Relaxed structures: Zr3Pt5

In Zr3Pt5, one Zr atom in 12 (14-fold site) was replaced by Sc, Y or Hf. All runs used one cell of 32 atoms, in which the atoms and the lattice relaxed.

Zr3Pt5 (P4/mmm), relaxed in r2SCAN:
{"group": "P4/mmm", "cell": {"a": 3.499, "c": 11.625}, "sites": [["Pt", "1b", 0, 0, 0.5], ["Pt", "2g", 0, 0, 0.2553], ["Pt", "2h", 0.5, 0.5, 0.1205], ["Zr", "1a", 0, 0, 0], ["Zr", "2h", 0.5, 0.5, 0.3596]]}

Zr3Pt5 (P4/mmm), relaxed in PBEsol:
{"group": "P4/mmm", "cell": {"a": 3.473, "c": 11.533}, "sites": [["Pt", "1b", 0, 0, 0.5], ["Pt", "2g", 0, 0, 0.2547], ["Pt", "2h", 0.5, 0.5, 0.1212], ["Zr", "1a", 0, 0, 0], ["Zr", "2h", 0.5, 0.5, 0.3604]]}

Zr3Pt5 (P4/mmm), relaxed in r2SCAN+rVV10:
{"group": "P4/mmm", "cell": {"a": 3.485, "c": 11.588}, "sites": [["Pt", "1b", 0, 0, 0.5], ["Pt", "2g", 0, 0, 0.255], ["Pt", "2h", 0.5, 0.5, 0.1208], ["Zr", "1a", 0, 0, 0], ["Zr", "2h", 0.5, 0.5, 0.36]]}

Zr3Pt5 (P4/mmm), relaxed in HSE06:
{"group": "P4/mmm", "cell": {"a": 3.487, "c": 11.616}, "sites": [["Pt", "1b", 0, 0, 0.5], ["Pt", "2g", 0, 0, 0.2557], ["Pt", "2h", 0.5, 0.5, 0.1204], ["Zr", "1a", 0, 0, 0], ["Zr", "2h", 0.5, 0.5, 0.3596]]}

Sc substituting for Zr (14-fold site) in Zr3Pt5 (P4/mmm), 1 in 12, relaxed in r2SCAN:
{"group": "I4mm", "cell": {"a": 6.985, "c": 23.276}, "sites": [["Pt", "2a", 0, 0, 0.189], ["Pt", "2a", 0, 0, 0.309], ["Pt", "2a", 0, 0, 0.6894], ["Pt", "2a", 0, 0, 0.8098], ["Pt", "4b", 0, 0.5, 0.1899], ["Pt", "4b", 0, 0.5, 0.3105], ["Pt", "8c", 0.2474, 0.2474, 0.0003], ["Pt", "8c", 0.2491, 0.2491, 0.6223], ["Pt", "8c", 0.2499, 0.2499, 0.3781], ["Sc", "2a", 0, 0, 0.4295], ["Zr", "2a", 0, 0, 0.0701], ["Zr", "2a", 0, 0, 0.5694], ["Zr", "2a", 0, 0, 0.929], ["Zr", "4b", 0, 0.5, 0.0702], ["Zr", "4b", 0, 0.5, 0.4298], ["Zr", "8c", 0.2499, 0.2499, 0.2503]]}

Sc substituting for Zr (14-fold site) in Zr3Pt5 (P4/mmm), 1 in 12, relaxed in PBEsol:
{"group": "I4mm", "cell": {"a": 6.934, "c": 23.087}, "sites": [["Pt", "2a", 0, 0, 0.1888], ["Pt", "2a", 0, 0, 0.3094], ["Pt", "2a", 0, 0, 0.6892], ["Pt", "2a", 0, 0, 0.8102], ["Pt", "4b", 0, 0.5, 0.1895], ["Pt", "4b", 0, 0.5, 0.3108], ["Pt", "8c", 0.2477, 0.2477, 0.0003], ["Pt", "8c", 0.2492, 0.2492, 0.6226], ["Pt", "8c", 0.2498, 0.2498, 0.3777], ["Sc", "2a", 0, 0, 0.4298], ["Zr", "2a", 0, 0, 0.0698], ["Zr", "2a", 0, 0, 0.569], ["Zr", "2a", 0, 0, 0.9295], ["Zr", "4b", 0, 0.5, 0.0698], ["Zr", "4b", 0, 0.5, 0.4302], ["Zr", "8c", 0.2499, 0.2499, 0.2503]]}

Sc substituting for Zr (14-fold site) in Zr3Pt5 (P4/mmm), 1 in 12, relaxed in r2SCAN+rVV10:
{"group": "I4mm", "cell": {"a": 6.957, "c": 23.198}, "sites": [["Pt", "2a", 0, 0, 0.1889], ["Pt", "2a", 0, 0, 0.3091], ["Pt", "2a", 0, 0, 0.6893], ["Pt", "2a", 0, 0, 0.81], ["Pt", "4b", 0, 0.5, 0.1897], ["Pt", "4b", 0, 0.5, 0.3106], ["Pt", "8c", 0.2478, 0.2478, 0.0003], ["Pt", "8c", 0.2492, 0.2492, 0.6225], ["Pt", "8c", 0.2497, 0.2497, 0.3779], ["Sc", "2a", 0, 0, 0.4296], ["Zr", "2a", 0, 0, 0.0699], ["Zr", "2a", 0, 0, 0.5693], ["Zr", "2a", 0, 0, 0.9292], ["Zr", "4b", 0, 0.5, 0.07], ["Zr", "4b", 0, 0.5, 0.43], ["Zr", "8c", 0.2499, 0.2499, 0.2503]]}

Sc substituting for Zr (14-fold site) in Zr3Pt5 (P4/mmm), 1 in 12, relaxed in HSE06:
{"group": "I4mm", "cell": {"a": 6.962, "c": 23.26}, "sites": [["Pt", "2a", 0, 0, 0.189], ["Pt", "2a", 0, 0, 0.3087], ["Pt", "2a", 0, 0, 0.6894], ["Pt", "2a", 0, 0, 0.8098], ["Pt", "4b", 0, 0.5, 0.1899], ["Pt", "4b", 0, 0.5, 0.3104], ["Pt", "8c", 0.2467, 0.2467, 0.0004], ["Pt", "8c", 0.2491, 0.2491, 0.6221], ["Pt", "8c", 0.2497, 0.2497, 0.8782], ["Sc", "2a", 0, 0, 0.4293], ["Zr", "2a", 0, 0, 0.0703], ["Zr", "2a", 0, 0, 0.5696], ["Zr", "2a", 0, 0, 0.929], ["Zr", "4b", 0, 0.5, 0.0704], ["Zr", "4b", 0, 0.5, 0.4296], ["Zr", "8c", 0.2498, 0.2498, 0.2503]]}

Y substituting for Zr (14-fold site) in Zr3Pt5 (P4/mmm), 1 in 12, relaxed in r2SCAN:
{"group": "I4mm", "cell": {"a": 7.014, "c": 23.344}, "sites": [["Pt", "2a", 0, 0, 0.189], ["Pt", "2a", 0, 0, 0.3077], ["Pt", "2a", 0, 0, 0.6884], ["Pt", "2a", 0, 0, 0.8075], ["Pt", "4b", 0, 0.5, 0.1901], ["Pt", "4b", 0, 0.5, 0.3104], ["Pt", "8c", 0.237, 0.237, 0.001], ["Pt", "8c", 0.245, 0.245, 0.8768], ["Pt", "8c", 0.2484, 0.2484, 0.6226], ["Y", "2a", 0, 0, 0.4326], ["Zr", "2a", 0, 0, 0.0716], ["Zr", "2a", 0, 0, 0.5715], ["Zr", "2a", 0, 0, 0.9288], ["Zr", "4b", 0, 0.5, 0.0703], ["Zr", "4b", 0, 0.5, 0.4294], ["Zr", "8c", 0.2498, 0.2498, 0.2502]]}

Y substituting for Zr (14-fold site) in Zr3Pt5 (P4/mmm), 1 in 12, relaxed in PBEsol:
{"group": "I4mm", "cell": {"a": 6.961, "c": 23.15}, "sites": [["Pt", "2a", 0, 0, 0.189], ["Pt", "2a", 0, 0, 0.3084], ["Pt", "2a", 0, 0, 0.6882], ["Pt", "2a", 0, 0, 0.808], ["Pt", "4b", 0, 0.5, 0.1897], ["Pt", "4b", 0, 0.5, 0.3107], ["Pt", "8c", 0.2375, 0.2375, 0.001], ["Pt", "8c", 0.2453, 0.2453, 0.8765], ["Pt", "8c", 0.2484, 0.2484, 0.6229], ["Y", "2a", 0, 0, 0.4329], ["Zr", "2a", 0, 0, 0.0713], ["Zr", "2a", 0, 0, 0.5708], ["Zr", "2a", 0, 0, 0.9291], ["Zr", "4b", 0, 0.5, 0.0699], ["Zr", "4b", 0, 0.5, 0.4299], ["Zr", "8c", 0.2498, 0.2498, 0.2502]]}

Y substituting for Zr (14-fold site) in Zr3Pt5 (P4/mmm), 1 in 12, relaxed in r2SCAN+rVV10:
{"group": "I4mm", "cell": {"a": 6.985, "c": 23.264}, "sites": [["Pt", "2a", 0, 0, 0.189], ["Pt", "2a", 0, 0, 0.308], ["Pt", "2a", 0, 0, 0.6883], ["Pt", "2a", 0, 0, 0.8077], ["Pt", "4b", 0, 0.5, 0.1899], ["Pt", "4b", 0, 0.5, 0.3105], ["Pt", "8c", 0.2373, 0.2373, 0.001], ["Pt", "8c", 0.2453, 0.2453, 0.8766], ["Pt", "8c", 0.2484, 0.2484, 0.6228], ["Y", "2a", 0, 0, 0.4328], ["Zr", "2a", 0, 0, 0.0715], ["Zr", "2a", 0, 0, 0.5711], ["Zr", "2a", 0, 0, 0.9288], ["Zr", "4b", 0, 0.5, 0.0701], ["Zr", "4b", 0, 0.5, 0.4296], ["Zr", "8c", 0.2498, 0.2498, 0.2502]]}

Y substituting for Zr (14-fold site) in Zr3Pt5 (P4/mmm), 1 in 12, relaxed in HSE06:
{"group": "I4mm", "cell": {"a": 6.991, "c": 23.316}, "sites": [["Pt", "2a", 0, 0, 0.189], ["Pt", "2a", 0, 0, 0.3076], ["Pt", "2a", 0, 0, 0.6884], ["Pt", "2a", 0, 0, 0.8075], ["Pt", "4b", 0, 0.5, 0.1901], ["Pt", "4b", 0, 0.5, 0.3104], ["Pt", "8c", 0.2368, 0.2368, 0.0011], ["Pt", "8c", 0.2449, 0.2449, 0.877], ["Pt", "8c", 0.2485, 0.2485, 0.6224], ["Y", "2a", 0, 0, 0.4324], ["Zr", "2a", 0, 0, 0.0715], ["Zr", "2a", 0, 0, 0.5717], ["Zr", "2a", 0, 0, 0.9288], ["Zr", "4b", 0, 0.5, 0.0704], ["Zr", "4b", 0, 0.5, 0.4293], ["Zr", "8c", 0.2497, 0.2497, 0.2502]]}

Hf substituting for Zr (14-fold site) in Zr3Pt5 (P4/mmm), 1 in 12, relaxed in r2SCAN:
{"group": "I4mm", "cell": {"a": 6.992, "c": 23.252}, "sites": [["Hf", "2a", 0, 0, 0.4294], ["Pt", "2a", 0, 0, 0.1895], ["Pt", "2a", 0, 0, 0.31], ["Pt", "2a", 0, 0, 0.69], ["Pt", "2a", 0, 0, 0.8108], ["Pt", "4b", 0, 0.5, 0.1897], ["Pt", "4b", 0, 0.5, 0.3102], ["Pt", "8c", 0.246, 0.246, 0.4999], ["Pt", "8c", 0.2495, 0.2495, 0.1223], ["Pt", "8c", 0.2496, 0.2496, 0.3778], ["Zr", "2a", 0, 0, 0.0698], ["Zr", "2a", 0, 0, 0.5703], ["Zr", "2a", 0, 0, 0.9301], ["Zr", "4b", 0, 0.5, 0.0702], ["Zr", "4b", 0, 0.5, 0.4299], ["Zr", "8c", 0.25, 0.25, 0.7501]]}

Hf substituting for Zr (14-fold site) in Zr3Pt5 (P4/mmm), 1 in 12, relaxed in PBEsol:
{"group": "I4mm", "cell": {"a": 6.942, "c": 23.066}, "sites": [["Hf", "2a", 0, 0, 0.4298], ["Pt", "2a", 0, 0, 0.1892], ["Pt", "2a", 0, 0, 0.3103], ["Pt", "2a", 0, 0, 0.6897], ["Pt", "2a", 0, 0, 0.811], ["Pt", "4b", 0, 0.5, 0.1894], ["Pt", "4b", 0, 0.5, 0.3106], ["Pt", "8c", 0.2467, 0.2467, 0.4999], ["Pt", "8c", 0.2496, 0.2496, 0.1226], ["Pt", "8c", 0.2498, 0.2498, 0.3775], ["Zr", "2a", 0, 0, 0.0694], ["Zr", "2a", 0, 0, 0.5699], ["Zr", "2a", 0, 0, 0.9305], ["Zr", "4b", 0, 0.5, 0.0698], ["Zr", "4b", 0, 0.5, 0.4303], ["Zr", "8c", 0.25, 0.25, 0.7501]]}

Hf substituting for Zr (14-fold site) in Zr3Pt5 (P4/mmm), 1 in 12, relaxed in r2SCAN+rVV10:
{"group": "I4mm", "cell": {"a": 6.965, "c": 23.174}, "sites": [["Hf", "2a", 0, 0, 0.4296], ["Pt", "2a", 0, 0, 0.1894], ["Pt", "2a", 0, 0, 0.3102], ["Pt", "2a", 0, 0, 0.6899], ["Pt", "2a", 0, 0, 0.8109], ["Pt", "4b", 0, 0.5, 0.1896], ["Pt", "4b", 0, 0.5, 0.3104], ["Pt", "8c", 0.246, 0.246, 0.4999], ["Pt", "8c", 0.2495, 0.2495, 0.1224], ["Pt", "8c", 0.2495, 0.2495, 0.3776], ["Zr", "2a", 0, 0, 0.0696], ["Zr", "2a", 0, 0, 0.5701], ["Zr", "2a", 0, 0, 0.9303], ["Zr", "4b", 0, 0.5, 0.07], ["Zr", "4b", 0, 0.5, 0.4301], ["Zr", "8c", 0.25, 0.25, 0.7501]]}

Hf substituting for Zr (14-fold site) in Zr3Pt5 (P4/mmm), 1 in 12, relaxed in HSE06:
{"group": "I4mm", "cell": {"a": 6.969, "c": 23.236}, "sites": [["Hf", "2a", 0, 0, 0.4296], ["Pt", "2a", 0, 0, 0.1896], ["Pt", "2a", 0, 0, 0.3099], ["Pt", "2a", 0, 0, 0.69], ["Pt", "2a", 0, 0, 0.8106], ["Pt", "4b", 0, 0.5, 0.1898], ["Pt", "4b", 0, 0.5, 0.3102], ["Pt", "8c", 0.2475, 0.2475, 0.4999], ["Pt", "8c", 0.2497, 0.2497, 0.1221], ["Pt", "8c", 0.2499, 0.2499, 0.3779], ["Zr", "2a", 0, 0, 0.07], ["Zr", "2a", 0, 0, 0.5703], ["Zr", "2a", 0, 0, 0.93], ["Zr", "4b", 0, 0.5, 0.0702], ["Zr", "4b", 0, 0.5, 0.4299], ["Zr", "8c", 0.25, 0.25, 0.7501]]}
